Relaxed structures: CoZn5O6

In CoZn5O6, every Zn atom was replaced by Mg, Cd or Hg. Each began in the structure of CoZn5O6, and the atoms and the lattice relaxed within its symmetry.

CoZn5O6 (P3m1), spin-polarized, relaxed in PBE (SIESTA):
{"group": "P3m1", "cell": {"a": 3.287, "c": 15.836}, "sites": [["Co", "1a", 0, 0, 0.1667], ["O", "1a", 0, 0, 0.2919], ["O", "1a", 0, 0, 0.6267], ["O", "1a", 0, 0, 0.9609], ["O", "1c", "2/3", "1/3", 0.1281], ["O", "1c", "2/3", "1/3", 0.4593], ["O", "1c", "2/3", "1/3", 0.7939], ["Zn", "1a", 0, 0, 0.5], ["Zn", "1a", 0, 0, 0.8334], ["Zn", "1c", "2/3", "1/3", 0.0001], ["Zn", "1c", "2/3", "1/3", 0.3329], ["Zn", "1c", "2/3", "1/3", 0.6668]]}

CoMg5O6 (P3m1), spin-polarized, relaxed in PBE (SIESTA):
{"group": "P3m1", "cell": {"a": 3.328, "c": 15.41}, "sites": [["Co", "1a", 0, 0, 0.1673], ["Mg", "1a", 0, 0, 0.4968], ["Mg", "1a", 0, 0, 0.8311], ["Mg", "1c", "2/3", "1/3", 0.3297], ["Mg", "1c", "2/3", "1/3", 0.6639], ["Mg", "1c", "2/3", "1/3", 0.9989], ["O", "1a", 0, 0, 0.297], ["O", "1a", 0, 0, 0.6278], ["O", "1a", 0, 0, 0.9622], ["O", "1c", "2/3", "1/3", 0.1304], ["O", "1c", "2/3", "1/3", 0.4607], ["O", "1c", "2/3", "1/3", 0.7949]]}

CoCd5O6 (P3m1), spin-polarized, relaxed in PBE (SIESTA):
{"group": "P3m1", "cell": {"a": 3.593, "c": 17.438}, "sites": [["Cd", "1a", 0, 0, 0.4959], ["Cd", "1a", 0, 0, 0.8397], ["Cd", "1c", "2/3", "1/3", 0.0111], ["Cd", "1c", "2/3", "1/3", 0.3234], ["Cd", "1c", "2/3", "1/3", 0.668], ["Co", "1a", 0, 0, 0.167], ["O", "1a", 0, 0, 0.277], ["O", "1a", 0, 0, 0.623], ["O", "1a", 0, 0, 0.9685], ["O", "1c", "2/3", "1/3", 0.1415], ["O", "1c", "2/3", "1/3", 0.4496], ["O", "1c", "2/3", "1/3", 0.7959]]}

CoHg5O6 (P3m1), spin-polarized, unstable to distortion according to a learned potential, relaxed in PBE (SIESTA):
{"group": "P3m1", "cell": {"a": 3.56, "c": 18.702}, "sites": [["Co", "1a", 0, 0, 0.1681], ["Hg", "1a", 0, 0, 0.5002], ["Hg", "1a", 0, 0, 0.8457], ["Hg", "1c", "2/3", "1/3", 0.0177], ["Hg", "1c", "2/3", "1/3", 0.3271], ["Hg", "1c", "2/3", "1/3", 0.6733], ["O", "1a", 0, 0, 0.2676], ["O", "1a", 0, 0, 0.6177], ["O", "1a", 0, 0, 0.9656], ["O", "1c", "2/3", "1/3", 0.1425], ["O", "1c", "2/3", "1/3", 0.4435], ["O", "1c", "2/3", "1/3", 0.7916]]}
